Relaxed structures: MnTe2

Films of MnTe2 with (001) faces were cut to different thicknesses. Each has the bulk's composition, and bare surfaces. The in-plane lattice was held at the bulk's, and all atoms relaxed.

The (001) surface of MnTe2 (Pa-3), 6.7 Å film, spin-polarized, relaxed in PBE (GPAW) (doubtful):
12
Lattice="6.6496 0 0 0 6.6496 0 0 0 18.159" pbc="T T F"
Te 5.644 2.321 6.527
Te 4.331 5.646 6.527
Mn 6.472 0.082 7.708
Mn 3.503 3.407 7.708
Te 2.398 0.921 7.922
Te 0.927 4.246 7.922
Te 5.723 0.921 10.237
Te 4.252 4.246 10.237
Mn 3.147 0.082 10.451
Mn 0.178 3.407 10.451
Te 2.319 2.321 11.632
Te 1.006 5.646 11.632

The (001) surface of MnTe2 (Pa-3), 10.1 Å film, spin-polarized, relaxed in PBE (GPAW) (doubtful):
18
Lattice="6.6496 0 0 0 6.6496 0 0 0 21.5105" pbc="T T F"
Te 5.694 2.309 6.455
Te 4.28 5.633 6.455
Mn 6.531 0.003 7.5
Mn 3.443 3.328 7.5
Te 2.424 0.852 8.006
Te 0.9 4.177 8.006
Te 5.741 0.908 9.97
Te 4.234 4.233 9.97
Mn 3.325 0 10.755
Mn 0 3.325 10.755
Te 2.416 2.417 11.541
Te 0.909 5.741 11.541
Te 5.749 2.473 13.504
Te 4.225 5.798 13.504
Mn 3.207 3.321 14.011
Mn 0.118 6.646 14.011
Te 2.369 1.016 15.055
Te 0.956 4.341 15.055

The (001) surface of MnTe2 (Pa-3), 13.4 Å film, spin-polarized, relaxed in PBE (GPAW) (doubtful):
24
Lattice="6.6496 0 0 0 6.6496 0 0 0 24.862" pbc="T T F"
Te 5.661 2.219 6.496
Te 4.313 5.543 6.496
Mn 3.461 3.26 7.597
Mn 6.513 6.585 7.597
Te 2.413 0.788 8.129
Te 0.912 4.113 8.129
Te 5.716 1.025 9.98
Te 4.258 4.35 9.98
Mn 3.266 0.131 10.698
Mn 0.058 3.455 10.698
Te 2.458 2.551 11.644
Te 0.867 5.876 11.644
Te 5.783 2.551 13.218
Te 4.192 5.876 13.218
Mn 6.591 0.131 14.164
Mn 3.383 3.455 14.164
Te 2.391 1.025 14.882
Te 0.933 4.35 14.882
Te 5.737 0.788 16.733
Te 4.237 4.113 16.733
Mn 0.137 3.26 17.265
Mn 3.188 6.585 17.265
Te 2.336 2.219 18.366
Te 0.988 5.543 18.366
